Relaxed structures: K2NaZnF6

In K2NaZnF6, one K atom in 6 was replaced by Rb or Sr. All runs used one cell of 30 atoms, in which the atoms and the lattice relaxed.

K2NaZnF6 (I4/m), relaxed in r2SCAN:
{"group": "I4/m", "cell": {"a": 5.835, "c": 8.252}, "sites": [["F", "4e", 0, 0, 0.266], ["F", "8h", 0.2275, 0.2403, 0.5], ["K", "4d", 0, 0.5, 0.25], ["Na", "2a", 0, 0, 0], ["Zn", "2b", 0, 0, 0.5]]}

K2NaZnF6 (I4/m), relaxed in HISS:
{"group": "I4/m", "cell": {"a": 5.787, "c": 8.552}, "sites": [["F", "4e", 0, 0, 0.2608], ["F", "8h", 0.2002, 0.2545, 0.5], ["K", "4d", 0, 0.5, 0.25], ["Na", "2a", 0, 0, 0], ["Zn", "2b", 0, 0, 0.5]]}

Rb substituting for K in K2NaZnF6 (I4/m), 1 in 6, relaxed in PBEsol:
{"group": "I-4", "cell": {"a": 5.874, "c": 24.994}, "sites": [["F", "4f", 0, 0.5, 0.1725], ["F", "4f", 0, 0.5, 0.5063], ["F", "4f", 0, 0.5, 0.6618], ["F", "8g", 0.2068, 0.2422, 0.25], ["F", "8g", 0.2191, 0.2525, 0.5841], ["F", "8g", 0.2224, 0.256, 0.9148], ["K", "2b", 0, 0, 0.5], ["K", "4e", 0, 0, 0.1668], ["K", "4e", 0, 0, 0.3339], ["Na", "2d", 0, 0.5, 0.75], ["Na", "4f", 0, 0.5, 0.0834], ["Rb", "2a", 0, 0, 0], ["Zn", "2c", 0, 0.5, 0.25], ["Zn", "4f", 0, 0.5, 0.5842]]}

Rb substituting for K in K2NaZnF6 (I4/m), 1 in 6, relaxed in HISS:
{"group": "I-4", "cell": {"a": 5.822, "c": 25.618}, "sites": [["F", "4f", 0, 0.5, 0.1704], ["F", "4f", 0, 0.5, 0.5045], ["F", "4f", 0, 0.5, 0.6636], ["F", "8g", 0.199, 0.2464, 0.2501], ["F", "8g", 0.2187, 0.2674, 0.9152], ["F", "8g", 0.2206, 0.2593, 0.5842], ["K", "2b", 0, 0, 0.5], ["K", "4e", 0, 0, 0.1663], ["K", "4e", 0, 0, 0.3344], ["Na", "2d", 0, 0.5, 0.75], ["Na", "4f", 0, 0.5, 0.0835], ["Rb", "2a", 0, 0, 0], ["Zn", "2c", 0, 0.5, 0.25], ["Zn", "4f", 0, 0.5, 0.5842]]}

Sr substituting for K in K2NaZnF6 (I4/m), 1 in 6, relaxed in PBEsol:
30
Lattice="-5.8602 0.0166 0.0598 0.0166 -5.8702 0.0032 2.8098 -2.9503 12.3562" pbc="T T T"
Zn -2.883 -2.895 0.092
F -1.657 -4.413 0.341
F -4.55 -3.98 0.52
F -2.698 -2.618 2.031
K -2.962 -5.843 2.124
Sr -0.178 -2.911 2.089
F -0.245 -6.261 2.151
F -4.561 -4.572 3.737
F -1.308 -4.258 3.832
Zn -0.119 -5.881 4.085
F -4.885 -1.685 4.081
Na -3.063 -2.934 4.206
F -1.692 -1.148 4.366
F 0.092 -5.646 5.99
K -0.133 -2.923 6.23
K -3.053 -5.866 6.359
F -3.106 -3.174 6.367
F -1.64 -7.412 8.071
F 1.454 -7.48 8.15
Na -0.062 -5.88 8.271
Zn -3.005 -2.936 8.3
F -1.59 -4.288 8.379
F 1.522 -4.358 8.481
K -0.029 -2.951 10.246
F -2.91 -2.692 10.232
K -2.916 -5.846 10.329
F -0.175 -6.137 10.546
F 1.639 -4.777 12.318
F -1.196 -4.263 12.325
Na -2.977 -8.765 12.402

Sr substituting for K in K2NaZnF6 (I4/m), 1 in 6, relaxed in r2SCAN:
30
Lattice="-5.8392 0.017 0.0441 0.017 -5.8327 -0.0051 2.8327 -2.914 12.3282" pbc="T T T"
F -4.066 -1.349 0.037
Zn -2.897 -2.892 0.072
F -1.681 -4.409 0.229
F -4.544 -4.001 0.464
F -2.702 -2.68 2.012
F -0.205 -6.139 2.137
K -2.951 -5.813 2.108
Sr -0.137 -2.867 2.081
F -4.504 -4.51 3.773
F -1.279 -4.228 3.863
F -4.773 -1.615 4.031
Zn -0.08 -5.827 4.076
Na -3.013 -2.909 4.186
F -1.612 -1.189 4.298
F 0.089 -5.65 5.986
K -0.091 -2.887 6.213
K -2.997 -5.817 6.293
F -3.075 -3.061 6.334
F -1.596 -7.36 8.083
F 1.497 -7.383 8.18
Na -0.044 -5.825 8.24
F -1.587 -4.268 8.298
Zn -2.973 -2.899 8.267
F 1.51 -4.293 8.402
K -0.02 -2.927 10.249
F -2.874 -2.736 10.2
K -2.926 -5.806 10.278
F -0.166 -6.006 10.491
Na -2.959 -8.699 12.346
F 1.616 -4.703 12.306

Sr substituting for K in K2NaZnF6 (I4/m), 1 in 6, relaxed in HISS:
30
Lattice="-5.8813 0.0571 0.0481 0.0573 -5.8764 0.0069 2.8651 -2.9805 12.386" pbc="T T T"
Zn -2.891 -2.889 0.084
F -1.718 -4.441 0.242
F -4.581 -3.972 0.521
F -2.682 -2.648 2.006
K -2.93 -5.836 2.132
Sr -0.147 -2.884 2.074
F -0.193 -6.196 2.185
F -4.467 -4.63 3.852
F -1.217 -4.208 3.873
F -4.862 -1.679 4.031
Zn -0.052 -5.888 4.106
Na -3.025 -2.92 4.196
F -1.655 -1.12 4.348
F 0.124 -5.71 6.009
K -0.071 -2.936 6.199
K -3.007 -5.839 6.335
F -3.102 -3.113 6.371
F -1.607 -7.477 8.098
F 1.54 -7.437 8.215
Na -0.011 -5.884 8.294
Zn -2.978 -2.913 8.309
F -1.56 -4.328 8.352
F 1.594 -4.291 8.471
F -2.855 -2.707 10.243
K -0.009 -2.948 10.308
K -2.891 -5.844 10.366
F -0.149 -6.095 10.57
Na -2.922 -8.768 12.427
F 1.719 -4.814 12.358
F -1.149 -4.294 12.402

Sr substituting for K in K2NaZnF6 (I4/m), 1 in 6, relaxed in HSE06:
30
Lattice="-5.8782 0.049 0.0349 0.0493 -5.9323 0.034 2.8885 -3.0617 12.5187" pbc="T T T"
Zn -2.915 -2.892 0.087
F -1.683 -4.422 0.302
F -4.587 -3.988 0.538
F -2.724 -2.642 2.043
K -2.926 -5.878 2.131
Sr -0.187 -2.848 2.057
F -0.054 -6.251 2.225
F -1.12 -4.259 3.86
F -4.32 -4.878 4.121
F -4.907 -1.811 4.098
Zn -0.028 -5.992 4.181
Na -3.011 -3.002 4.238
F -1.672 -1.125 4.258
F -0.006 -5.847 6.111
K -0.063 -3.037 6.293
K -2.997 -5.951 6.402
F -3.002 -3.194 6.421
F -1.607 -7.57 8.237
F 1.517 -7.578 8.274
Na -0.009 -5.988 8.409
Zn -2.965 -2.986 8.388
F -1.525 -4.383 8.498
F 1.605 -4.396 8.522
F -2.917 -2.757 10.347
K 0.019 -3.017 10.407
K -2.891 -5.93 10.481
F -0.117 -6.217 10.689
F 1.689 -4.839 12.504
F -1.17 -4.372 12.5
Na -2.906 -8.871 12.565
